AuSnIn2 (Pm)

This crystal was modelled from AuAgIn2 (Pm) by replacing Ag by Sn.

The geometry is from r2SCAN (500 eV cutoff) under symmetry constraints. Values from PBEsol follow a separate relaxation.

Computing times, on virtual CPUs of a shared AMD EPYC server
Method | k-points | One run
r2SCAN | 10×8×7 | 87 s on 1 CPU
PBEsol | 10×8×7 | 74 s on 1 CPU
r2SCAN+SOC | 10×8×7 | 96 s on 2 CPUs
HSE06 | 8×7×6 | 61 s on 4 CPUs
HSEsol | 8×7×6 | 59 s on 4 CPUs
One run is the wall time to compute the 4-atom cell from scratch, at fixed geometry with those k-points, plus any analysis of its bands, orbitals and charges, which differs between methods.

The cell's proportions changed by 56% as it relaxed. The relaxed crystal lies within 0.1 Å of the higher symmetry Amm2. In a test of crystals so near a higher symmetry, about one in twenty had stopped over 1 meV per atom short of its minimum. The plasma energy is the unscreened one, from the bands' slopes on the Fermi surface, which was sampled on a fine grid of its own, and not on the k-mesh. It is not the plasmon's energy, which is shifted by transitions between bands. Among metals that have been measured, Drude fits to optical data mostly come within 10% of such values for simple and noble metals. They are up to about 40% lower for transition metals and their compounds, and lower still for strongly correlated ones. The mean over directions is a root mean square. Spin-orbit coupling can matter with Au: in tests on metals with 5d elements, it lowered the plasma energy by 5% typically and 17% at most. The product ρλ of resistivity and mean free path follows from the Fermi surface alone, which was sampled on a fine grid of its own, and not on the k-mesh. It assumes one mean free path λ for all electrons, and gives neither ρ nor λ by itself. The smaller it is, the less resistivity a thin film's or wire's surfaces add. As a guide to real films it is rough: among metals that have been measured, fits to resistivity against thickness match it for some, and are larger for most, at times tenfold. The mean over directions is a harmonic one. Spin-orbit coupling can matter with Au: in tests on W and Pt, it raised ρλ by 10 to 25%.

data_AuSnIn2
_symmetry_space_group_name_H-M 'Pm'
_symmetry_Int_Tables_number 6
_cell_length_a 4.42
_cell_length_b 3.569
_cell_length_c 6.688
_cell_angle_alpha 90
_cell_angle_beta 109.18
_cell_angle_gamma 90
loop_
_atom_site_label
_atom_site_fract_x
_atom_site_fract_y
_atom_site_fract_z
Sn1 0.0134 0 0.0191
In1 0.7402 0 0.4652
In2 0.4142 0.5 0.8198
Au1 0.1986 0.5 0.3801

At 0 K, PBEsol finds an imaginary vibration in a supercell of 96 atoms, which may only come from too few k-points.

Property | Method and value
Formation energy (eV/atom) | r2SCAN gives −0.081, PBEsol gives −0.097
Volume per atom (Å³) | r2SCAN gives 24.91, PBEsol gives 24.28
Drude plasma energy (mean over directions), in eV | r2SCAN gives 6.82, PBEsol gives 6.71
Resistivity times mean free path, ρλ (mean over directions), in 10⁻¹⁶ Ω m² | r2SCAN gives 12.2, PBEsol gives 12.2

It has no band gap in r2SCAN. It has none in HSE06 or HSEsol either.